Relaxed structures: W2MoS6

Sheets with different numbers of (001) layers were taken from layered W2MoS6, stacked as in the bulk. Indices refer to the conventional cell of the ordered crystal (Cm). On the hexagonal axes of the simpler crystal in which Mo and W aren't told apart, (001) is of the type {0001}. Each sheet stands free in vacuum, and its atoms and in-plane lattice relaxed.

A sheet of W2MoS6 (Cm), 1 layer, relaxed in rVV10:
9
Lattice="8.5005 -0.0007 0 -0.6073 3.1559 0 0 0 16.1617" pbc="T T F"
S 3.647 0.702 6.498
S 0.607 1.753 6.5
S 6.068 2.804 6.498
W -0.001 0 8.081
W 5.458 1.05 8.081
Mo 2.436 2.105 8.081
S 3.647 0.702 9.663
S 0.607 1.753 9.661
S 6.068 2.804 9.664

A sheet of W2MoS6 (Cm), 2 layers, relaxed in rVV10:
18
Lattice="8.505 -0.0006 0 -0.6076 3.1575 0 0 0 22.3653" pbc="T T F"
S 3.648 0.702 6.488
S 0.606 1.754 6.49
S 6.07 2.805 6.488
W 8.504 -0.001 8.07
W 5.459 1.051 8.07
Mo 2.437 2.106 8.069
S 0.606 1.754 9.65
S 3.648 0.702 9.652
S 6.071 2.805 9.652
S 5.472 1.053 12.713
S 2.43 2.105 12.715
S 7.895 3.156 12.713
W 1.823 0.351 14.294
W 7.284 1.402 14.295
Mo 4.261 2.457 14.295
S 5.472 1.053 15.877
S 2.43 2.105 15.875
S 7.895 3.156 15.877

A sheet of W2MoS6 (Cm), 3 layers, relaxed in rVV10:
27
Lattice="8.5047 -0.0007 0 -0.6076 3.1575 0 0 0 28.5689" pbc="T T F"
S 3.648 0.702 6.474
S 0.605 1.754 6.476
S 6.07 2.805 6.474
W 5.458 1.05 8.056
Mo 2.436 2.106 8.056
W 7.895 3.156 8.056
S 3.647 0.702 9.638
S 0.606 1.754 9.636
S 6.07 2.805 9.638
S 5.471 1.053 12.703
S 2.429 2.105 12.704
S 7.893 3.156 12.703
W 1.822 0.351 14.284
W 7.282 1.401 14.284
Mo 4.26 2.457 14.284
S 5.471 1.053 15.866
S 2.429 2.105 15.864
S 7.894 3.156 15.867
S 1.82 0.35 18.93
S 7.295 1.404 18.93
S 4.253 2.456 18.932
W 3.646 0.702 20.511
W 0.601 1.753 20.512
Mo 6.084 2.808 20.512
S 1.82 0.35 22.094
S 7.295 1.404 22.094
S 4.253 2.456 22.092
